BeCdSSe (Pmc21)

This crystal was derived from MgCdSSe (Pmc21; itself made from CdSe by substitution) by replacing Mg by Be.

Method
Our DFT code relaxed the cell in r2SCAN, with our DFT code's soft PAW datasets, plane waves to 500 eV, Gaussian smearing of 0.02 eV. That geometry also served for the hybrid HSE06 (VASP). A copy was also relaxed with PBEsol (our DFT code).

Computing times, on virtual CPUs of a shared AMD EPYC server
Method | k-points | One run
r2SCAN (our DFT code) | 7×4×4 | 68 s on 1 CPU
PBEsol (our DFT code) | 7×4×4 | 25 s on 1 CPU
r2SCAN+D3(BJ) (our DFT code) | 7×4×4 | 32 s on 1 CPU
SCAN+rVV10 (VASP) | 7×4×4 | not given
HSE06 (VASP) | 4×2×2 | not given
DD-RSH-CAM (our DFT code) | 4×2×2 | 58 s on 1 CPU
One run is the wall time to compute the 8-atom cell from scratch, at fixed geometry with those k-points, plus any analysis of its bands, orbitals and charges, which differs between methods. One run of DD-RSH-CAM (our DFT code) leaves out the run for its permittivity.

The formation energy's elemental references include the S8 molecule.

Structure
The crystal is orthorhombic (Pmc21). Its primitive cell in POSCAR format:
BeCdSSe
1.0
3.8429 0 0
0 6.8658 0
0 0 6.3145
Be S Se Cd
2 2 2 2
Direct
0.5 0.1441 0.5064
0.5 0.8559 0.0064
0.5 0.1214 0.8422
0.5 0.8786 0.3422
0 0.305 0.4099
0 0.695 0.9099
0 0.3177 0.9932
0 0.6823 0.4932

Be has 2 S at 2.10 to 2.13 and 2 Se at 2.30 Å; Cd has 2 S at 2.53 and 2 Se at 2.63 to 2.64 Å.

Properties
Property | Method and value
Band gap (eV) | r2SCAN gives 2.47, HSE06 gives 2.99, PBEsol gives 1.91
Formation energy (eV/atom) | r2SCAN gives −0.900, PBEsol gives −0.745
Volume per atom (Å³) | r2SCAN gives 20.83, PBEsol gives 20.32
Mean static permittivity | r2SCAN gives 9.1, PBEsol gives 9.5
Bulk modulus (GPa) | PBEsol gives 69
Harmonic-mean electron mass (m_e) | r2SCAN gives 0.218, PBEsol gives 0.192

In r2SCAN the gap is direct; the valence edge is mainly S p and Se p.

Stability
At 0 K, r2SCAN finds no imaginary vibration at the zone centre.